Crystal record: LiNa2BiCl6 (R3)

LiNa2BiCl6 was modelled from LiAg2BiCl6 (R3) by replacing Ag by Na.

How was it computed?
Our DFT code relaxed the cell in r2SCAN, with our DFT code's soft PAW datasets, plane waves to 500 eV, Gaussian smearing of 0.02 eV. That geometry also served for the hybrid HSE06 (our DFT code). A copy was also relaxed with PBEsol (our DFT code).

Computing times, on virtual CPUs of a shared AMD EPYC server
Method | k-points | One run
r2SCAN (our DFT code) | 5×5×5 | 57 s on 1 CPU
PBEsol (our DFT code) | 5×5×5 | 38 s on 1 CPU
CAM-B3LYP (VASP) | 3×3×3 | not given
HSE06 (our DFT code) | 3×3×3 | 48 s on 1 CPU
One run is the wall time to compute the 10-atom cell from scratch, at fixed geometry with those k-points, plus any analysis of its bands, orbitals and charges, which differs between methods.

Spin-orbit coupling is left out of the properties listed below, though the crystal holds Bi.

Where are the atoms?
The crystal is trigonal (R3). Its primitive cell in POSCAR format:
LiNa2BiCl6
1.0
3.4415 1.987 6.1399
-3.4415 1.987 6.1399
0 -3.9739 6.1399
Li Cl Na Bi
1 6 2 1
Direct
0.0045 0.0045 0.0045
0.3761 0.1028 0.7234
0.1028 0.7234 0.3761
0.7234 0.3761 0.1028
0.2154 0.6152 0.882
0.6152 0.882 0.2154
0.882 0.2154 0.6152
0.7985 0.7985 0.7985
0.2953 0.2953 0.2953
0.4949 0.4949 0.4949

What does the calculation predict?
Property | r2SCAN | HSE06 | PBEsol
Band gap (eV) | 4.50 | 5.03 | 3.98
Formation energy (eV/atom) | −1.711 | n/a | −1.530
Volume per atom (Å³) | 25.19 | n/a | 24.80
Mean static permittivity | 14.0 | n/a | 12.8
Bulk modulus (GPa) | n/a | n/a | 24
Mean electronic permittivity | 3.09 | n/a | 3.33

In r2SCAN the valence edge is mainly Cl p; the conduction edge is mainly Bi p. CAM-B3LYP typically makes a semiconductor's gap 2.5 eV too wide. The hybrid CAM-B3LYP in the program VASP disagrees on the band gap, giving 7.84 eV.

What is known of its stability?
At 0 K, r2SCAN finds no imaginary vibration at the zone centre.